Relaxed structures: BiBr3

Sheets with different numbers of (0001) layers were taken from layered BiBr3, stacked as in the bulk. Each sheet stands free in vacuum, and its atoms and in-plane lattice relaxed.

A sheet of BiBr3 (P-31m), 1 layer, relaxed in PBE+D3(BJ) (Quantum ESPRESSO):
8
Lattice="7.1645 0 0 -3.5822 6.2046 0 0 0 16.3135" pbc="T T F"
Br 4.707 0 6.479
Br 1.229 2.128 6.479
Br -2.353 4.076 6.479
Bi 3.582 2.068 8.157
Bi 0 4.136 8.157
Br 2.458 0 9.835
Br -1.229 2.128 9.835
Br 2.353 4.076 9.835

A sheet of BiBr3 (P-31m), 2 layers, relaxed in PBE+D3(BJ) (Quantum ESPRESSO):
16
Lattice="7.1526 0 0 -3.5763 6.1943 0 0 0 22.7289" pbc="T T F"
Br 4.679 0 6.472
Br 1.237 2.142 6.472
Br -2.339 4.052 6.472
Bi 3.576 2.065 8.164
Bi 0 4.13 8.164
Br 2.394 0 9.807
Br -1.197 2.073 9.807
Br 2.379 4.121 9.807
Br 4.759 0 12.922
Br 1.197 2.073 12.922
Br -2.379 4.121 12.922
Bi 3.576 2.065 14.565
Bi 0 4.13 14.565
Br 2.474 0 16.257
Br -1.237 2.142 16.257
Br 2.339 4.052 16.257
